Relaxed structures: Bi2GeO5

One point defect at a time was put into Bi2GeO5: O vacancy (1-fold site); Bi vacancy; F interstitial. The perfect cell has 32 atoms. Its lattice was held, and the atoms relaxed.

A neutral O vacancy (1-fold site) in Bi2GeO5 (Cmc21), 32-atom cell, relaxed in r2SCAN:
31
Lattice="0 5.5158 -5.4006 0 -5.5158 -5.4006 -7.8637 2.7579 0" pbc="T T T"
Bi -2.632 1.16 -9.413
O -1.515 -0.924 -8.968
O -6.357 1.898 -8.873
O -7.76 5.03 -8.141
O -3.856 0.108 -7.879
O -3.955 2.857 -7.906
Bi -2.745 -1.313 -6.688
Bi -5.231 1.567 -6.713
Bi -2.611 4.313 -6.719
Ge 0 -3.757 -6.477
Ge -0.142 1.571 -6.404
O -6.379 -1.843 -6.18
O -6.312 3.692 -6.166
O -7.714 5.963 -5.467
O -0.009 -2.291 -5.447
O -3.966 -2.8 -5.246
O -3.852 -0.061 -5.207
O -3.959 2.66 -5.197
O -3.921 5.451 -5.228
Bi -5.299 3.962 -4.111
Bi -5.236 -1.545 -3.982
Bi -2.708 1.251 -3.916
Ge -7.847 6.573 -3.814
Ge -7.848 0.984 -3.726
O -6.349 1.847 -3.494
O -1.477 -0.933 -3.436
O -7.842 5.111 -2.757
O -3.89 0.098 -2.505
O -3.937 2.805 -2.517
Bi -5.279 1.536 -1.287
O -1.524 0.959 -0.844

A neutral O vacancy (1-fold site) in Bi2GeO5 (Cmc21), 32-atom cell, relaxed in PBEsol:
31
Lattice="0 5.5056 -5.356 0 -5.5056 -5.356 -7.8278 2.7528 0" pbc="T T T"
Bi -2.632 1.203 -9.292
O -1.521 -0.943 -8.857
O -6.295 1.853 -8.813
O -7.769 4.953 -8.167
O -3.89 0.066 -7.821
O -3.889 2.811 -7.835
Bi -2.72 -1.309 -6.602
Bi -5.204 1.557 -6.604
Bi -2.599 4.29 -6.607
Ge -7.825 -0.989 -6.446
Ge -0.147 1.559 -6.371
O -6.33 -1.816 -6.11
O -6.262 3.723 -6.13
O -0.006 -2.208 -5.492
O -7.729 6.012 -5.503
O -3.921 -2.775 -5.184
O -3.873 -0.022 -5.159
O -3.885 2.698 -5.152
O -3.931 5.472 -5.174
Bi -5.249 3.974 -4.014
Bi -5.219 -1.526 -3.906
Bi -2.677 1.247 -3.838
Ge -7.811 6.554 -3.804
Ge -7.815 0.981 -3.728
O -6.293 1.809 -3.465
O -1.493 -0.942 -3.425
O -7.784 5.024 -2.818
O -3.906 0.064 -2.471
O -3.896 2.773 -2.484
Bi -5.258 1.507 -1.231
O -1.546 0.998 -0.844

A neutral Bi vacancy in Bi2GeO5 (Cmc21), 32-atom cell, spin-polarized, relaxed in r2SCAN:
31
Lattice="0 5.5158 -5.4006 0 -5.5158 -5.4006 -7.8637 2.7579 0" pbc="T T T"
O -6.579 2.124 -8.617
O -7.565 5.218 -8.087
O -4.372 -0.304 -7.865
O -4.029 2.916 -7.814
Bi -2.803 -1.384 -6.703
Bi -5.218 1.497 -6.736
Ge -7.807 -1.023 -6.605
Bi -2.813 4.248 -6.58
Ge -7.797 4.668 -6.395
O -1.52 1.334 -6.057
O -6.594 -2.069 -6.004
O -6.5 3.621 -5.832
O -7.698 0.441 -5.517
O -7.475 6.17 -5.476
O -4.004 -2.71 -5.347
O -4.3 5.292 -5.285
O -3.868 0.022 -5.212
O -3.916 2.677 -5.174
Bi -5.165 -1.514 -4.001
Bi -5.188 3.897 -3.984
Bi -2.571 1.229 -3.892
Ge -7.827 1.082 -3.839
Ge -7.752 6.484 -3.749
O -1.481 -0.909 -3.593
O -6.359 2.03 -3.51
O -1.584 3.772 -3.526
O -7.154 4.962 -2.898
O -3.972 2.714 -2.608
O -3.891 0.075 -2.531
O -1.593 1.38 -1.53
Bi -5.234 1.504 -1.191

A neutral Bi vacancy in Bi2GeO5 (Cmc21), 32-atom cell, spin-polarized, relaxed in PBEsol:
31
Lattice="0 5.5056 -5.356 0 -5.5056 -5.356 -7.8278 2.7528 0" pbc="T T T"
O -6.538 2.132 -8.557
O -7.423 5.145 -8.082
O -4.353 -0.296 -7.784
O -4.001 2.897 -7.76
Bi -5.209 1.491 -6.651
Bi -2.77 -1.366 -6.639
Ge -7.782 -1.01 -6.533
Bi -2.777 4.244 -6.535
Ge -7.771 4.626 -6.381
O -1.547 1.321 -6.097
O -6.54 -2.026 -5.899
O -6.482 3.583 -5.769
O -7.659 0.514 -5.519
O -7.471 6.174 -5.49
O -3.945 -2.715 -5.282
O -3.894 0.021 -5.164
O -4.281 5.303 -5.238
O -3.9 2.679 -5.137
Bi -5.117 -1.51 -3.958
Bi -5.172 3.903 -3.94
Ge -7.789 1.073 -3.798
Bi -2.545 1.262 -3.845
Ge -7.723 6.485 -3.743
O -1.503 -0.973 -3.5
O -1.596 3.793 -3.499
O -6.328 2.034 -3.436
O -7.136 4.942 -2.897
O -3.938 2.71 -2.581
O -3.92 0.062 -2.522
O -1.603 1.35 -1.466
Bi -5.205 1.491 -1.171

A neutral F interstitial in Bi2GeO5 (Cmc21), 32-atom cell, spin-polarized, relaxed in r2SCAN:
33
Lattice="0 5.5158 -5.4006 0 -5.5158 -5.4006 -7.8637 2.7579 0" pbc="T T T"
Bi -2.637 1.125 -9.231
Ge -7.832 1.121 -9.122
O -6.3 1.895 -8.827
O -1.519 -0.983 -8.666
O -0.065 2.358 -8.078
O -3.881 0.059 -7.795
O -3.957 2.805 -7.843
Bi -5.179 1.47 -6.581
Bi -2.688 4.258 -6.649
O -6.201 -1.798 -6.493
Bi -2.645 -1.31 -6.549
Ge -7.837 -1.137 -6.549
Ge -7.845 4.599 -6.362
O -6.332 3.794 -6.109
O -1.47 1.013 -6.002
O -7.86 0.386 -5.538
O -7.861 6.144 -5.451
O -3.975 -2.843 -5.151
O -3.89 2.667 -5.158
O -3.925 -0.052 -5.144
O -3.825 5.421 -5.146
F -0.357 -4.903 -4.972
Bi -5.245 -1.59 -3.903
Bi -5.238 3.934 -3.925
Ge -0.026 -1.781 -3.839
Bi -2.63 1.129 -3.83
O -1.577 -1.008 -3.652
O -6.39 1.809 -3.546
O -7.605 5.108 -2.847
O -3.963 -0.017 -2.499
O -3.903 2.751 -2.481
O -1.624 1.093 -1.614
Bi -5.262 1.607 -1.235

A neutral F interstitial in Bi2GeO5 (Cmc21), 32-atom cell, spin-polarized, relaxed in PBEsol:
33
Lattice="0 5.5056 -5.356 0 -5.5056 -5.356 -7.8278 2.7528 0" pbc="T T T"
Ge -7.821 1.127 -9.102
Bi -2.627 1.152 -9.104
O -6.251 1.788 -8.703
O -1.547 -0.951 -8.645
O -0.058 2.325 -8.094
O -3.901 0.039 -7.709
O -3.908 2.772 -7.744
O -6.16 -1.758 -6.702
Ge -7.825 -1.174 -6.549
Bi -2.671 4.244 -6.482
Bi -2.613 -1.263 -6.424
Bi -5.17 1.487 -6.419
Ge -7.811 4.6 -6.353
O -6.282 3.815 -6.097
O -1.498 1.046 -6
O -0.008 -2.336 -5.613
O -0.005 3.452 -5.513
O -3.934 -2.792 -5.078
O -3.934 -0.028 -5.054
O -3.837 2.705 -5.055
O -3.873 5.484 -5.09
F -0.126 -4.871 -4.893
Ge -0.01 -1.779 -3.875
Bi -5.207 -1.572 -3.767
O -1.565 -0.999 -3.669
Bi -2.579 1.17 -3.725
Bi -5.266 3.926 -3.721
O -6.292 1.746 -3.63
O -7.812 4.993 -3.006
O -3.972 -0.043 -2.438
O -3.842 2.714 -2.42
O -1.666 1.008 -1.488
Bi -5.174 1.524 -1.136
